Relaxed structures: WRuCo2

One point defect at a time was put into WRuCo2: Ru vacancy; B interstitial. The perfect cell has 32 atoms. Its lattice was held, and the atoms relaxed.

A neutral Ru vacancy in WRuCo2 (P4/mmm), 32-atom cell, relaxed in r2SCAN:
{"group": "I4/mmm", "cell": {"a": 10.31, "c": 7.382}, "sites": [["Co", "16k", 0.1247, 0.3753, 0.25], ["Co", "16m", 0.1247, 0.1247, 0.2496], ["Ru", "2b", 0, 0, 0.5], ["Ru", "4c", 0, 0.5, 0], ["Ru", "8h", 0.2491, 0.2491, 0], ["W", "8i", 0, 0.2399, 0], ["W", "8j", 0, 0.2509, 0.5]]}

A neutral Ru vacancy in WRuCo2 (P4/mmm), 32-atom cell, relaxed in PBEsol:
{"group": "I4/mmm", "cell": {"a": 10.292, "c": 7.336}, "sites": [["Co", "16k", 0.1248, 0.3752, 0.25], ["Co", "16m", 0.1245, 0.1245, 0.25], ["Ru", "2b", 0, 0, 0.5], ["Ru", "4c", 0, 0.5, 0], ["Ru", "8h", 0.2492, 0.2492, 0], ["W", "8i", 0, 0.2402, 0], ["W", "8j", 0, 0.2509, 0.5]]}

A neutral B interstitial in WRuCo2 (P4/mmm), 32-atom cell, spin-polarized, relaxed in r2SCAN:
{"group": "I4/mmm", "cell": {"a": 10.31, "c": 7.382}, "sites": [["B", "2a", 0, 0, 0], ["Co", "8h", 0.1279, 0.1279, 0.5], ["Co", "8h", 0.1309, 0.1309, 0], ["Co", "16l", 0.1236, 0.3754, 0], ["Ru", "4d", 0, 0.5, 0.25], ["Ru", "4e", 0, 0, 0.2679], ["Ru", "8f", 0.25, 0.25, 0.25], ["W", "16n", 0, 0.2534, 0.2544]]}

A neutral B interstitial in WRuCo2 (P4/mmm), 32-atom cell, spin-polarized, relaxed in PBEsol:
{"group": "I4/mmm", "cell": {"a": 10.292, "c": 7.336}, "sites": [["B", "2b", 0, 0, 0.5], ["Co", "8h", 0.1277, 0.1277, 0], ["Co", "8h", 0.1314, 0.1314, 0.5], ["Co", "16l", 0.1238, 0.3757, 0.5], ["Ru", "4d", 0, 0.5, 0.25], ["Ru", "4e", 0, 0, 0.2313], ["Ru", "8f", 0.25, 0.25, 0.25], ["W", "16n", 0, 0.2526, 0.2462]]}
